Orthorhombic BAl3Sb2As2 from first principles

This crystal was modelled from GaAl3As4 (Amm2; itself made from AlAs by substitution) by replacing 50% of the As by Sb in an ordered pattern, then replacing Ga by B.

PBEsol: plane-wave DFT (VASP), gave the structure
MACE-MPA-0: machine-learned potential, relaxed for itself
r2SCAN+D3(BJ): meta-GGA DFT (VASP), relaxed for itself

Computing times, on virtual CPUs of a shared server
Method | k-points | One run
PBEsol (VASP) | 6×4×4 | 53 s on 1 CPU
r2SCAN+D3(BJ) (VASP) | 6×4×4 | 2.8 min on 1 CPU
MACE-MPA-0 | n/a | under 1 s on 1 CPU
One run is the wall time to compute the 8-atom cell from scratch, at fixed geometry with those k-points, plus any analysis of its bands, orbitals and charges, which differs between methods.

The crystal is orthorhombic (Amm2). Its primitive cell in extended XYZ format, in Å:
8
Lattice="-4.0233 0 0 0 4.024 -5.743 0 -4.024 -5.743" pbc="T T T"
Al 0 0 -0.192
Al -2.012 -1.981 -8.485
Al -2.012 1.981 -8.485
B 0 0 -5.811
Sb -2.012 0 -10.108
Sb -2.012 0 -4.488
As 0 -1.785 -7.059
As 0 1.785 -7.059

Property | Method and value
Band gap (eV) | PBEsol gives 0.00, r2SCAN+D3(BJ) gives 0.21
Formation energy (eV/atom) | PBEsol gives 0.016, MACE-MPA-0 gives −0.042
Volume per atom (Å³) | PBEsol gives 23.24, MACE-MPA-0 gives 23.50, r2SCAN+D3(BJ) gives 23.11
Bulk modulus (GPa) | PBEsol gives 67, MACE-MPA-0 gives 62, r2SCAN+D3(BJ) gives 73

It has no band gap in PBEsol.

At 0 K, PBEsol finds no imaginary vibration at the zone centre.